Relaxed structures: TaNb2N3

In TaNb2N3, every Ta atom was replaced by Ti or Mo. Each began in the structure of TaNb2N3, and the atoms and the lattice relaxed within its symmetry.

TaNb2N3 (P63/mmc), relaxed in r2SCAN (our DFT code):
{"group": "P6_3/mmc", "cell": {"a": 2.963, "c": 16.778}, "sites": [["N", "2a", 0, 0, 0], ["N", "4e", 0, 0, 0.1674], ["Nb", "4f", "1/3", "2/3", 0.5831], ["Ta", "2c", "1/3", "2/3", 0.25]]}

TaNb2N3 (P63/mmc), relaxed in PBEsol (our DFT code):
{"group": "P6_3/mmc", "cell": {"a": 2.954, "c": 16.578}, "sites": [["N", "2a", 0, 0, 0], ["N", "4e", 0, 0, 0.1672], ["Nb", "4f", "1/3", "2/3", 0.5831], ["Ta", "2c", "1/3", "2/3", 0.25]]}

TaNb2N3 (P63/mmc), relaxed in vdW-DF3-opt2 (Quantum ESPRESSO):
{"group": "P6_3/mmc", "cell": {"a": 2.966, "c": 16.723}, "sites": [["N", "2a", 0, 0, 0], ["N", "4e", 0, 0, 0.1673], ["Nb", "4f", "1/3", "2/3", 0.5831], ["Ta", "2c", "1/3", "2/3", 0.25]]}

TaNb2N3 (P63/mmc), relaxed in LDA (VASP):
{"group": "P6_3/mmc", "cell": {"a": 2.94, "c": 16.487}, "sites": [["N", "2a", 0, 0, 0], ["N", "4e", 0, 0, 0.167], ["Nb", "4f", "1/3", "2/3", 0.583], ["Ta", "2c", "1/3", "2/3", 0.25]]}

TaNb2N3 (P63/mmc), relaxed in SCAN (VASP):
{"group": "P6_3/mmc", "cell": {"a": 2.97, "c": 16.855}, "sites": [["N", "2a", 0, 0, 0], ["N", "4e", 0, 0, 0.1685], ["Nb", "4f", "1/3", "2/3", 0.5835], ["Ta", "2c", "1/3", "2/3", 0.25]]}

TiNb2N3 (P63/mmc), relaxed in PBEsol (our DFT code):
{"group": "P6_3/mmc", "cell": {"a": 2.943, "c": 16.115}, "sites": [["N", "2a", 0, 0, 0], ["N", "4e", 0, 0, 0.1692], ["Nb", "4f", "1/3", "2/3", 0.5862], ["Ti", "2c", "1/3", "2/3", 0.25]]}

TiNb2N3 (P63/mmc), relaxed in vdW-DF3-opt2 (Quantum ESPRESSO):
{"group": "P6_3/mmc", "cell": {"a": 2.957, "c": 16.247}, "sites": [["N", "2a", 0, 0, 0], ["N", "4e", 0, 0, 0.1694], ["Nb", "4f", "1/3", "2/3", 0.5862], ["Ti", "2c", "1/3", "2/3", 0.25]]}

TiNb2N3 (P63/mmc), relaxed in SCAN (VASP):
{"group": "P6_3/mmc", "cell": {"a": 2.969, "c": 16.388}, "sites": [["N", "2a", 0, 0, 0], ["N", "4e", 0, 0, 0.1701], ["Nb", "4f", "1/3", "2/3", 0.5865], ["Ti", "2c", "1/3", "2/3", 0.25]]}

MoNb2N3 (P63/mmc), relaxed in PBEsol (our DFT code):
{"group": "P6_3/mmc", "cell": {"a": 2.94, "c": 16.409}, "sites": [["Mo", "2c", "1/3", "2/3", 0.25], ["N", "2a", 0, 0, 0], ["N", "4e", 0, 0, 0.1691], ["Nb", "4f", "1/3", "2/3", 0.584]]}

MoNb2N3 (P63/mmc), relaxed in vdW-DF3-opt2 (Quantum ESPRESSO):
{"group": "P6_3/mmc", "cell": {"a": 2.953, "c": 16.577}, "sites": [["Mo", "2c", "1/3", "2/3", 0.25], ["N", "2a", 0, 0, 0], ["N", "4e", 0, 0, 0.1691], ["Nb", "4f", "1/3", "2/3", 0.5839]]}

MoNb2N3 (P63/mmc), relaxed in LDA (VASP):
{"group": "P6_3/mmc", "cell": {"a": 2.926, "c": 16.312}, "sites": [["Mo", "2c", "1/3", "2/3", 0.25], ["N", "2a", 0, 0, 0], ["N", "4e", 0, 0, 0.169], ["Nb", "4f", "1/3", "2/3", 0.584]]}

MoNb2N3 (P63/mmc), relaxed in SCAN (VASP):
{"group": "P6_3/mmc", "cell": {"a": 2.958, "c": 16.748}, "sites": [["Mo", "2c", "1/3", "2/3", 0.25], ["N", "2a", 0, 0, 0], ["N", "4e", 0, 0, 0.1706], ["Nb", "4f", "1/3", "2/3", 0.5844]]}
